Relaxed structures: Tl2MnCl2Br4

One point defect at a time was put into Tl2MnCl2Br4: Cl-on-Mn antisite; Br vacancy; Cl interstitial. The perfect cell has 36 atoms. Its lattice was held, and the atoms relaxed.

Tl2MnCl2Br4 (I4/mmm), spin-polarized, relaxed in r2SCAN:
{"group": "I4/mmm", "cell": {"a": 7.235, "c": 9.864}, "sites": [["Br", "8h", 0.24, 0.24, 0], ["Cl", "4e", 0, 0, 0.2292], ["Mn", "2a", 0, 0, 0], ["Tl", "4d", 0, 0.5, 0.25]]}

Tl2MnCl2Br4 (I4/mmm), spin-polarized, relaxed in r2SCAN+rVV10:
{"group": "I4/mmm", "cell": {"a": 7.129, "c": 9.701}, "sites": [["Br", "8h", 0.2427, 0.2427, 0], ["Cl", "4e", 0, 0, 0.2327], ["Mn", "2a", 0, 0, 0], ["Tl", "4d", 0, 0.5, 0.25]]}

A neutral Cl-on-Mn antisite in Tl2MnCl2Br4 (I4/mmm), 36-atom cell, spin-polarized, relaxed in r2SCAN:
{"group": "I4/mmm", "cell": {"a": 10.231, "c": 19.728}, "sites": [["Br", "8i", 0, 0.2678, 0], ["Br", "8j", 0, 0.2406, 0.5], ["Br", "16n", 0, 0.2597, 0.2499], ["Cl", "2a", 0, 0, 0], ["Cl", "4e", 0, 0, 0.1158], ["Cl", "4e", 0, 0, 0.3854], ["Cl", "8g", 0, 0.5, 0.1355], ["Mn", "2b", 0, 0, 0.5], ["Mn", "4d", 0, 0.5, 0.25], ["Tl", "16m", 0.2495, 0.2495, 0.1239]]}

A neutral Cl-on-Mn antisite in Tl2MnCl2Br4 (I4/mmm), 36-atom cell, spin-polarized, relaxed in PBEsol:
{"group": "I4/mmm", "cell": {"a": 10.042, "c": 19.189}, "sites": [["Br", "8i", 0, 0.2713, 0], ["Br", "8j", 0, 0.2427, 0.5], ["Br", "16n", 0, 0.2584, 0.25], ["Cl", "2a", 0, 0, 0], ["Cl", "4e", 0, 0, 0.1178], ["Cl", "4e", 0, 0, 0.384], ["Cl", "8g", 0, 0.5, 0.134], ["Mn", "2b", 0, 0, 0.5], ["Mn", "4d", 0, 0.5, 0.25], ["Tl", "16m", 0.2482, 0.2482, 0.1238]]}

A neutral Cl-on-Mn antisite in Tl2MnCl2Br4 (I4/mmm), 36-atom cell, spin-polarized, relaxed in r2SCAN+rVV10:
{"group": "I4/mmm", "cell": {"a": 10.082, "c": 19.403}, "sites": [["Br", "8i", 0, 0.2693, 0], ["Br", "8j", 0, 0.2432, 0.5], ["Br", "16n", 0, 0.257, 0.25], ["Cl", "2a", 0, 0, 0], ["Cl", "4e", 0, 0, 0.1177], ["Cl", "4e", 0, 0, 0.3836], ["Cl", "8g", 0, 0.5, 0.1338], ["Mn", "2b", 0, 0, 0.5], ["Mn", "4d", 0, 0.5, 0.25], ["Tl", "16m", 0.2494, 0.2494, 0.1239]]}

A neutral Br vacancy in Tl2MnCl2Br4 (I4/mmm), 36-atom cell, spin-polarized, relaxed in r2SCAN:
{"group": "Imm2", "cell": {"a": 10.231, "b": 19.728, "c": 10.231}, "sites": [["Br", "2a", 0, 0, 0.7485], ["Br", "2b", 0, 0.5, 0.2353], ["Br", "2b", 0, 0.5, 0.7552], ["Br", "4c", 0.2382, 0, 0.0151], ["Br", "4c", 0.2409, 0.5, 0.9923], ["Br", "4d", 0, 0.2392, 0.7382], ["Br", "4d", 0, 0.2595, 0.2593], ["Br", "8e", 0.2401, 0.2495, 0.4989], ["Cl", "4d", 0, 0.1121, 0.047], ["Cl", "4d", 0, 0.1347, 0.4792], ["Cl", "4d", 0, 0.3634, 0.5148], ["Cl", "4d", 0, 0.3853, 0.9936], ["Mn", "2a", 0, 0, 0.9988], ["Mn", "2b", 0, 0.5, 0.9927], ["Mn", "4d", 0, 0.2489, 0.4969], ["Tl", "8e", 0.2397, 0.3685, 0.7455], ["Tl", "8e", 0.2476, 0.1192, 0.7445]]}

A neutral Br vacancy in Tl2MnCl2Br4 (I4/mmm), 36-atom cell, spin-polarized, relaxed in PBEsol:
{"group": "Imm2", "cell": {"a": 10.042, "b": 19.189, "c": 10.042}, "sites": [["Br", "2a", 0, 0, 0.7484], ["Br", "2b", 0, 0.5, 0.2366], ["Br", "2b", 0, 0.5, 0.7538], ["Br", "4c", 0.2396, 0, 0.0136], ["Br", "4c", 0.2422, 0.5, 0.9929], ["Br", "4d", 0, 0.2375, 0.7389], ["Br", "4d", 0, 0.2609, 0.2579], ["Br", "8e", 0.2414, 0.2495, 0.4987], ["Cl", "4d", 0, 0.1131, 0.0518], ["Cl", "4d", 0, 0.1329, 0.4757], ["Cl", "4d", 0, 0.3648, 0.5169], ["Cl", "4d", 0, 0.3835, 0.9932], ["Mn", "2a", 0, 0, 0.9992], ["Mn", "2b", 0, 0.5, 0.9928], ["Mn", "4d", 0, 0.2485, 0.4964], ["Tl", "8e", 0.2384, 0.3683, 0.7455], ["Tl", "8e", 0.2494, 0.1193, 0.744]]}

A neutral Br vacancy in Tl2MnCl2Br4 (I4/mmm), 36-atom cell, spin-polarized, relaxed in r2SCAN+rVV10:
{"group": "Imm2", "cell": {"a": 10.082, "b": 19.403, "c": 10.082}, "sites": [["Br", "2a", 0, 0, 0.7439], ["Br", "2b", 0, 0.5, 0.2384], ["Br", "2b", 0, 0.5, 0.7528], ["Br", "4c", 0.2409, 0, 0.0154], ["Br", "4c", 0.2438, 0.5, 0.992], ["Br", "4d", 0, 0.2401, 0.7407], ["Br", "4d", 0, 0.2584, 0.256], ["Br", "8e", 0.2428, 0.2495, 0.499], ["Cl", "4d", 0, 0.1143, 0.039], ["Cl", "4d", 0, 0.1328, 0.4799], ["Cl", "4d", 0, 0.3652, 0.5118], ["Cl", "4d", 0, 0.3835, 0.9938], ["Mn", "2a", 0, 0, 0.9961], ["Mn", "2b", 0, 0.5, 0.9931], ["Mn", "4d", 0, 0.2488, 0.4965], ["Tl", "8e", 0.2405, 0.3692, 0.748], ["Tl", "8e", 0.2481, 0.1198, 0.749]]}

A neutral Cl interstitial in Tl2MnCl2Br4 (I4/mmm), 36-atom cell, spin-polarized, relaxed in r2SCAN:
{"group": "I4/mmm", "cell": {"a": 10.231, "c": 19.728}, "sites": [["Br", "8i", 0, 0.2605, 0], ["Br", "8j", 0, 0.2638, 0.5], ["Br", "16n", 0, 0.2404, 0.2422], ["Cl", "2b", 0, 0, 0.5], ["Cl", "4e", 0, 0, 0.1259], ["Cl", "4e", 0, 0, 0.353], ["Cl", "8g", 0, 0.5, 0.1148], ["Mn", "4c", 0, 0.5, 0], ["Mn", "4e", 0, 0, 0.2405], ["Tl", "16m", 0.2479, 0.2479, 0.1256]]}

A neutral Cl interstitial in Tl2MnCl2Br4 (I4/mmm), 36-atom cell, spin-polarized, relaxed in PBEsol:
{"group": "I4/mmm", "cell": {"a": 10.042, "c": 19.189}, "sites": [["Br", "8i", 0, 0.2597, 0], ["Br", "8j", 0, 0.2628, 0.5], ["Br", "16n", 0, 0.2426, 0.2415], ["Cl", "2b", 0, 0, 0.5], ["Cl", "4e", 0, 0, 0.123], ["Cl", "4e", 0, 0, 0.3532], ["Cl", "8g", 0, 0.5, 0.1164], ["Mn", "4c", 0, 0.5, 0], ["Mn", "4e", 0, 0, 0.2391], ["Tl", "16m", 0.2487, 0.2487, 0.1264]]}

A neutral Cl interstitial in Tl2MnCl2Br4 (I4/mmm), 36-atom cell, spin-polarized, relaxed in r2SCAN+rVV10:
{"group": "I4/mmm", "cell": {"a": 10.082, "c": 19.403}, "sites": [["Br", "8i", 0, 0.2584, 0], ["Br", "8j", 0, 0.2627, 0.5], ["Br", "16n", 0, 0.2441, 0.2427], ["Cl", "2b", 0, 0, 0.5], ["Cl", "4e", 0, 0, 0.1241], ["Cl", "4e", 0, 0, 0.354], ["Cl", "8g", 0, 0.5, 0.1165], ["Mn", "4c", 0, 0.5, 0], ["Mn", "4e", 0, 0, 0.2401], ["Tl", "16m", 0.2495, 0.2495, 0.1265]]}
